Pt2NiSi2 (P3m1)

The starting structure is that of Pt2Si3 (P6_3/mmc), with 1/3 of the Si replaced by Ni in one ordered arrangement.

VASP relaxed the cell in r2SCAN, with PBE PAW potentials (Si, Ni, Pt), a 450 eV cutoff, Gaussian smearing of 0.1 eV. That geometry also served for LDA (GPAW). A copy was also relaxed with PBEsol (VASP) and the machine-learned potential PET-OMat-S.

Computing times, on virtual CPUs of a shared Intel Xeon server
Method | k-points | One run
r2SCAN (VASP) | 9×9×3 | not given
r2SCAN (GPAW) | 9×9×3 | 3.4 min on 8 CPUs
PBEsol (VASP) | 9×9×3 | not given
LDA (GPAW) | 9×9×3 | 3.9 min on 2 CPUs
LAK (VASP) | 9×9×3 | not given
PET-OMat-S | n/a | under 1 s on 1 CPU
PBEsol+DMFT (w2dynamics) | 10×10×4 | not given
One run is the wall time to compute the 10-atom cell from scratch, at fixed geometry with those k-points, plus any analysis of its bands, orbitals and charges, which differs between methods. DMFT's k-points and times are for primitive cells, which can have fewer atoms, and one run covers its bands and all the iterations of its loop.

A machine-learned potential finds that this structure, once disturbed, distorts and gains at least 133 meV per atom. The properties listed below are for a state with no moment on Ni. The density of states is a broadened average over interpolated bands, and can be 20% or more from the value at the Fermi level itself.

The crystal is trigonal (P3m1). Its primitive cell in POSCAR format:
Pt2NiSi2
1.0
3.8045 0 0
-1.9022 3.2948 0
0 0 12.383
Si Ni Pt
4 2 4
Direct
0.6667 0.3333 0.5405
0 0 0.0696
0.6667 0.3333 0.9415
0.3333 0.6667 0.745
0 0 0.4504
0.3333 0.6667 0.25
0.6667 0.3333 0.3504
0 0 0.8685
0 0 0.6493
0.6667 0.3333 0.1349

Formation energy (eV/atom): r2SCAN gives −0.323, PBEsol gives −0.339, PET-OMat-S gives −0.324
Volume per atom (Å³): r2SCAN gives 15.52, PBEsol gives 15.35, PET-OMat-S gives 15.82
Density of states at E_F (states/eV per atom): r2SCAN gives 0.61, PBEsol gives 0.68, LDA gives 0.67

It has no band gap in r2SCAN, and the states at the Fermi level are mainly Ni d and Pt d. GAM in the program VASP disagrees on the formation energy, giving −0.183 eV/atom. Dynamical mean-field theory (PBEsol+DMFT in w2dynamics; U = 8.5 eV and J = 0.93 eV on Ni d) describes the paramagnet at 600 K. Such results depend on U and J. The paramagnet is a Fermi liquid. It has a mass enhancement of 1.4 and no large unscreened d moment.

At 0 K, PET-OMat-S finds a vibration that is very soft or unstable.